Relaxed structures: Ge16SnSe15

A second Sn atom was put on Se sites at different distances from the first, in Sn-doped GeSe. All runs used one cell of 32 atoms, in which the atoms and the lattice relaxed.

Ge16SnSe15 (Cm), relaxed in r2SCAN+rVV10:
{"group": "Cm", "cell": {"a": 9.074, "b": 15.234, "c": 11.033, "beta": 91.35}, "sites": [["Ge", "2a", 0.0159, 0, 0.1041], ["Ge", "2a", 0.1243, 0, 0.6265], ["Ge", "2a", 0.1263, 0.5, 0.6267], ["Ge", "2a", 0.4972, 0, 0.1287], ["Ge", "4b", 0.1266, 0.2507, 0.6233], ["Ge", "4b", 0.2357, 0.1196, 0.359], ["Ge", "4b", 0.251, 0.3668, 0.3936], ["Ge", "4b", 0.379, 0.3764, 0.8782], ["Ge", "4b", 0.3845, 0.1268, 0.8721], ["Ge", "4b", 0.4928, 0.2461, 0.1285], ["Se", "2a", 0.1904, 0.5, 0.8546], ["Se", "2a", 0.1988, 0, 0.8494], ["Se", "2a", 0.4268, 0, 0.3517], ["Se", "4b", 0.1822, 0.3767, 0.1619], ["Se", "4b", 0.189, 0.129, 0.1356], ["Se", "4b", 0.1936, 0.2506, 0.8517], ["Se", "4b", 0.4286, 0.2441, 0.3557], ["Se", "4b", 0.4389, 0.1255, 0.6465], ["Se", "4b", 0.4393, 0.3761, 0.6518], ["Sn", "2a", 0.4382, 0.5, 0.3422]]}

Ge16SnSe15 (Cm), relaxed in rVV10:
{"group": "Cm", "cell": {"a": 9.081, "b": 15.757, "c": 11.283, "beta": 91.56}, "sites": [["Ge", "2a", 0.257, 0, 0.3733], ["Ge", "2a", 0.2585, 0.5, 0.3746], ["Ge", "2a", 0.3528, 0.5, 0.8961], ["Ge", "2a", 0.3703, 0, 0.8732], ["Ge", "4b", 0.0016, 0.1238, 0.1221], ["Ge", "4b", 0.1213, 0.1347, 0.6061], ["Ge", "4b", 0.1283, 0.3801, 0.6387], ["Ge", "4b", 0.2548, 0.2487, 0.3744], ["Ge", "4b", 0.3748, 0.2464, 0.8717], ["Ge", "4b", 0.4967, 0.1265, 0.1293], ["Se", "2a", 0.1871, 0.5, 0.1498], ["Se", "2a", 0.1943, 0, 0.1439], ["Se", "2a", 0.4336, 0, 0.6478], ["Se", "4b", 0.1759, 0.3714, 0.8641], ["Se", "4b", 0.1811, 0.1232, 0.8416], ["Se", "4b", 0.1918, 0.2491, 0.1439], ["Se", "4b", 0.4346, 0.2452, 0.6426], ["Se", "4b", 0.4456, 0.3756, 0.3507], ["Se", "4b", 0.449, 0.1253, 0.3569], ["Sn", "2a", 0.4359, 0.5, 0.6571]]}

Ge8SnSe7 (P1), close pair, relaxed in r2SCAN+rVV10:
32
Lattice="0.0466 0.0177 -9.0399 0.1859 -7.6428 -4.5013 -11.0492 0.2307 0.057" pbc="T T T"
Ge -9.701 -6.489 -12.817
Ge -3.944 -6.637 -11.797
Se -1.475 -6.607 -11.188
Se -9.327 -4.543 -11.16
Ge -6.851 -4.69 -10.727
Ge -1.261 -4.684 -9.521
Se -7.123 -6.546 -9.003
Se -3.772 -4.749 -8.977
Se -6.86 -2.804 -8.95
Se -3.696 -0.918 -8.933
Ge -9.365 -2.509 -8.683
Ge -9.681 -6.4 -8.404
Ge -3.974 -6.706 -7.311
Ge -4.053 -2.871 -7.244
Se -9.381 -4.417 -6.93
Se -9.51 -0.815 -6.767
Se -1.474 -6.634 -6.749
Se -1.559 -2.815 -6.716
Ge -6.914 -4.472 -6.347
Ge -7.04 -0.695 -6.267
Ge -1.247 -4.705 -5.021
Ge -1.365 -0.896 -5.009
Sn -7.123 -6.583 -4.612
Se -7.106 -2.67 -4.602
Se -3.777 -4.779 -4.486
Se -3.873 -0.939 -4.516
Ge -9.545 -2.696 -3.821
Ge -4.079 -2.828 -2.807
Se -1.542 -2.801 -2.242
Sn -9.024 -0.606 -2.059
Ge -6.178 -0.946 -1.482
Ge -1.248 -0.86 -0.599

Ge8SnSe7 (P1), close pair, relaxed in rVV10:
32
Lattice="0.056 0.0173 -9.0936 0.2104 -7.8898 -4.5289 -11.3059 0.2613 0.0675" pbc="T T T"
Ge -9.913 -6.714 -12.816
Ge -4.007 -6.833 -11.92
Se -1.466 -6.791 -11.343
Se -9.522 -4.684 -11.149
Ge -6.972 -4.828 -10.713
Ge -1.289 -4.814 -9.627
Se -3.878 -4.882 -9.13
Se -3.778 -0.931 -9.058
Se -7.247 -6.739 -8.954
Se -7.031 -2.892 -8.897
Ge -9.629 -2.615 -8.617
Ge -9.892 -6.57 -8.409
Ge -4.055 -6.893 -7.425
Ge -4.104 -2.943 -7.332
Se -1.478 -6.817 -6.881
Se -9.601 -4.575 -6.828
Se -1.536 -2.882 -6.849
Se -9.727 -0.833 -6.681
Ge -7.055 -4.615 -6.301
Ge -7.181 -0.697 -6.225
Ge -1.278 -4.83 -5.106
Ge -1.405 -0.898 -5.094
Sn -7.244 -6.846 -4.582
Se -3.885 -4.914 -4.604
Se -3.984 -0.953 -4.644
Se -7.213 -2.748 -4.525
Ge -9.734 -2.777 -3.792
Ge -4.144 -2.904 -2.886
Se -1.515 -2.866 -2.346
Sn -9.284 -0.593 -1.987
Ge -6.329 -1.041 -1.475
Ge -1.257 -0.862 -0.684

Ge8SnSe7 (Pm), middle pair, relaxed in r2SCAN+rVV10:
{"group": "Pm", "cell": {"a": 4.137, "b": 7.785, "c": 11.647, "beta": 91.96}, "sites": [["Ge", "1a", 0.1928, 0, 0.3747], ["Ge", "1a", 0.3356, 0, 0.8814], ["Ge", "1b", 0.1653, 0.5, 0.3951], ["Ge", "1b", 0.3269, 0.5, 0.8903], ["Ge", "2c", 0.725, 0.2333, 0.6509], ["Ge", "2c", 0.7589, 0.2481, 0.1348], ["Se", "1a", 0.3354, 0, 0.1083], ["Se", "1b", 0.0898, 0.5, 0.6157], ["Se", "1b", 0.3358, 0.5, 0.1104], ["Se", "2c", 0.7604, 0.2502, 0.8658], ["Se", "2c", 0.7641, 0.2475, 0.3551], ["Sn", "1a", 0.2017, 0, 0.6109]]}

Ge8SnSe7 (Pm), middle pair, relaxed in rVV10:
{"group": "Pm", "cell": {"a": 4.21, "b": 7.99, "c": 11.936, "beta": 91.23}, "sites": [["Ge", "1a", 0.1927, 0, 0.3717], ["Ge", "1a", 0.3298, 0, 0.8833], ["Ge", "1b", 0.1714, 0.5, 0.3925], ["Ge", "1b", 0.3197, 0.5, 0.8909], ["Ge", "2c", 0.7359, 0.2359, 0.6512], ["Ge", "2c", 0.7527, 0.2495, 0.1353], ["Se", "1a", 0.3219, 0, 0.1096], ["Se", "1b", 0.1139, 0.5, 0.6158], ["Se", "1b", 0.3202, 0.5, 0.1109], ["Se", "2c", 0.7598, 0.2508, 0.8662], ["Se", "2c", 0.7607, 0.2494, 0.3554], ["Sn", "1a", 0.2123, 0, 0.609]]}

Ge8SnSe7 (P1), far pair, relaxed in r2SCAN+rVV10:
32
Lattice="0.1695 -0.0013 -9.0341 0.0873 -7.6417 -4.5183 -10.8856 0.0033 0.2118" pbc="T T T"
Ge -9.403 -6.615 -12.734
Ge -3.842 -6.858 -11.725
Se -1.354 -6.698 -11.227
Se -9.168 -4.672 -11.114
Ge -6.68 -4.758 -10.678
Ge -1.142 -1 -9.575
Ge -1.204 -4.762 -9.518
Se -6.913 -6.616 -8.961
Se -3.717 -4.76 -8.943
Se -6.827 -2.881 -8.914
Se -3.63 -1.024 -8.897
Ge -9.402 -6.641 -8.284
Ge -9.34 -2.877 -8.339
Ge -4.109 -6.602 -7.298
Ge -3.864 -2.882 -7.18
Se -1.576 -6.749 -6.727
Se -1.376 -2.969 -6.744
Se -8.984 -4.748 -6.634
Se -9.188 -0.942 -6.63
Ge -6.696 -0.779 -6.134
Ge -6.418 -4.656 -5.973
Ge -1.143 -1.027 -5.122
Ge -1.192 -4.896 -5.017
Sn -3.881 -0.967 -4.659
Se -3.755 -4.901 -4.391
Se -6.958 -2.738 -4.433
Sn -6.834 -6.674 -4.164
Ge -9.521 -2.743 -3.807
Ge -4.297 -2.983 -2.849
Se -1.73 -2.891 -2.19
Se -9.138 -0.891 -2.098
Ge -6.604 -1.038 -1.525

Ge8SnSe7 (P1), far pair, relaxed in rVV10:
32
Lattice="0.1354 -0.0021 -9.0581 0.0951 -7.9042 -4.5304 -11.219 0.0387 0.165" pbc="T T T"
Ge -9.775 -6.828 -12.716
Ge -4.024 -7.095 -11.876
Se -1.429 -6.933 -11.382
Se -9.488 -4.818 -11.077
Ge -6.918 -4.905 -10.64
Ge -1.27 -4.938 -9.617
Se -3.866 -4.925 -9.091
Se -3.804 -1.051 -9.08
Se -7.117 -6.816 -8.872
Se -7.054 -2.943 -8.863
Ge -9.693 -6.853 -8.287
Ge -9.649 -2.929 -8.335
Ge -4.177 -6.801 -7.355
Ge -4.003 -2.964 -7.315
Se -1.572 -6.96 -6.853
Se -1.433 -3.05 -6.876
Se -9.389 -4.875 -6.581
Se -9.491 -0.936 -6.569
Ge -6.894 -0.773 -6.074
Ge -6.777 -4.751 -6.023
Ge -1.147 -1.042 -5.235
Ge -1.28 -5.031 -5.094
Sn -3.976 -0.991 -4.683
Se -3.91 -5.054 -4.532
Se -7.147 -2.813 -4.362
Sn -7.081 -6.877 -4.211
Ge -9.776 -2.835 -3.802
Ge -4.281 -3.116 -2.87
Se -1.669 -2.991 -2.314
Se -9.484 -0.907 -2.042
Ge -6.879 -1.065 -1.541
Ge -1.363 -1.014 -0.609
